Monoclinic GaSbAl4N2P4 from first principles

GaSbAl4N2P4 was derived from InAl2NP2 (Imm2; itself made from AlP by substitution) by replacing 50% of the In by Ga in an ordered pattern, then replacing In by Sb.

We optimised the atoms and lattice with plane-wave HSE06 in our DFT code, keeping the symmetry. We then ran rSCAN (VASP) on the result. For comparison we relaxed it with r2SCAN (our DFT code) and the machine-learned potential PET-OMAD-S.

Computing times, on virtual CPUs of a shared AMD EPYC server
Method | k-points | One run
HSE06 (our DFT code) | 5×5×5 | 84 s on 4 CPUs
r2SCAN (our DFT code) | 5×5×5 | 1.7 min on 1 CPU
rSCAN (VASP) | 5×5×5 | not given
SCAN+rVV10 (VASP) | 5×5×5 | not given
PET-OMAD-S | n/a | under 1 s on 1 CPU
One run is the wall time to compute the 12-atom cell from scratch, at fixed geometry with those k-points, plus any analysis of its bands, orbitals and charges, which differs between methods.

Spin-orbit coupling is left out of the properties listed below, though the crystal holds Sb. The formation energy's elemental references include orthorhombic P.

The crystal is monoclinic, Cm (No. 8), with a = 6.321 Å, b = 10.795 Å, c = 6.511 Å, β = 104.8°. Its sites are N 2a (0.676, 0, 0.954), 2a (0.086, 0, 0.357); Al 4b (0.496, 0.3577, 0.487), 4b (0.035, 0.3558, 0.981); P 4b (0.112, 0.3284, 0.357), 4b (0.142, 0.1607, 0.866); Ga 2a (0.984, 0, 0.034); Sb 2a (0.435, 0, 0.521). Al has 1 N at 1.82 to 1.91 and 3 P at 2.37 to 2.41 Å; Ga has 2 N at 1.89 to 2.03 and 2 P at 2.40 Å; Sb has 1 N at 2.19 and 2 P at 2.54 Å.

At 0 K, PBEsol in our DFT code finds no imaginary vibration at the zone centre.

Property | Method and value
Band gap (eV) | HSE06 gives 1.09, r2SCAN gives 0.75, rSCAN gives 0.73
Formation energy (eV/atom) | HSE06 gives −0.508, r2SCAN gives −0.553, PET-OMAD-S gives −0.457
Volume per atom (Å³) | HSE06 gives 17.90, r2SCAN gives 17.97, PET-OMAD-S gives 17.71
Bulk modulus (GPa) | PET-OMAD-S gives 91
Harmonic-mean electron mass (m_e) | r2SCAN gives 0.348
Harmonic-mean hole mass (m_e) | r2SCAN gives 0.82

In HSE06 the gap is indirect.